Relaxed structures: K2LiScBr6

The Li and Sc atoms of K2LiScBr6 were arranged in different patterns on the sites that they share. All patterns used one cell of 20 atoms with 4 of these sites, and the atoms and the lattice relaxed.

K2LiScBr6 (I4/m), relaxed in PBEsol (VASP):
{"group": "I4/m", "cell": {"a": 7.277, "c": 10.836}, "sites": [["Br", "4e", 0, 0, 0.2564], ["Br", "8h", 0.1888, 0.3075, 0.5], ["K", "4d", 0, 0.5, 0.25], ["Li", "2a", 0, 0, 0], ["Sc", "2b", 0, 0, 0.5]]}

K2LiScBr6 (I4/m), relaxed in LDA (GPAW):
{"group": "I4/m", "cell": {"a": 7.098, "c": 10.639}, "sites": [["Br", "4e", 0, 0, 0.2546], ["Br", "8h", 0.186, 0.3137, 0.5], ["K", "4d", 0, 0.5, 0.25], ["Li", "2a", 0, 0, 0], ["Sc", "2b", 0, 0, 0.5]]}

K2LiScBr6 (P4/mcc), unstable to distortion according to a learned potential, relaxed in PBEsol (VASP):
{"group": "P4/mcc", "cell": {"a": 7.331, "c": 10.77}, "sites": [["Br", "2a", 0, 0, 0.25], ["Br", "2c", 0.5, 0.5, 0.25], ["Br", "8m", 0.1984, 0.3166, 0.5], ["K", "4f", 0, 0.5, 0.25], ["Li", "2b", 0, 0, 0], ["Sc", "2d", 0.5, 0.5, 0]]}

K2LiScBr6 (P4/mcc), unstable to distortion according to a learned potential, relaxed in LDA (GPAW):
{"group": "P4/mcc", "cell": {"a": 7.119, "c": 10.626}, "sites": [["Br", "2a", 0, 0, 0.25], ["Br", "2c", 0.5, 0.5, 0.25], ["Br", "8m", 0.1903, 0.3186, 0.5], ["K", "4f", 0, 0.5, 0.25], ["Li", "2b", 0, 0, 0], ["Sc", "2d", 0.5, 0.5, 0]]}

K2LiScBr6 (P4/mbm), relaxed in PBEsol (VASP):
{"group": "P4/mbm", "cell": {"a": 7.289, "c": 11.047}, "sites": [["Br", "4e", 0, 0, 0.2685], ["Br", "4g", 0.2499, 0.7499, 0], ["Br", "4h", 0.1759, 0.3241, 0.5], ["K", "4f", 0, 0.5, 0.1885], ["Li", "2a", 0, 0, 0], ["Sc", "2b", 0, 0, 0.5]]}

K2LiScBr6 (P4/mbm), relaxed in LDA (GPAW):
{"group": "P4/mbm", "cell": {"a": 7.148, "c": 10.674}, "sites": [["Br", "4e", 0, 0, 0.2635], ["Br", "4g", 0.2498, 0.7498, 0], ["Br", "4h", 0.1717, 0.3283, 0.5], ["K", "4f", 0, 0.5, 0.1905], ["Li", "2a", 0, 0, 0], ["Sc", "2b", 0, 0, 0.5]]}
